Relaxed structures: Ba2RuFeO6

In Ba2RuFeO6, every O atom was replaced by S or Se. Each began in the structure of Ba2RuFeO6, and the atoms and the lattice relaxed within its symmetry.

Ba2RuFeO6 (Fm-3m), spin-polarized, relaxed in PBEsol (VASP):
{"group": "Fm-3m", "cell": {"a": 7.948}, "sites": [["Ba", "8c", 0.25, 0.25, 0.25], ["Fe", "4a", 0, 0, 0], ["O", "24e", 0, 0, 0.2546], ["Ru", "4b", 0, 0, 0.5]]}

Ba2RuFeS6 (Fm-3m), spin-polarized, unstable to distortion according to a learned potential, relaxed in r2SCAN (GPAW) (doubtful):
{"group": "Fm-3m", "cell": {"a": 9.588}, "sites": [["Ba", "8c", 0.25, 0.25, 0.25], ["Fe", "4a", 0, 0, 0], ["Ru", "4b", 0, 0, 0.5], ["S", "24e", 0, 0, 0.2513]]}

Ba2RuFeSe6 (Fm-3m), spin-polarized, unstable to distortion according to a learned potential, relaxed in r2SCAN (GPAW) (doubtful):
{"group": "Fm-3m", "cell": {"a": 10.051}, "sites": [["Ba", "8c", 0.25, 0.25, 0.25], ["Fe", "4a", 0, 0, 0], ["Ru", "4b", 0, 0, 0.5], ["Se", "24e", 0, 0, 0.2503]]}
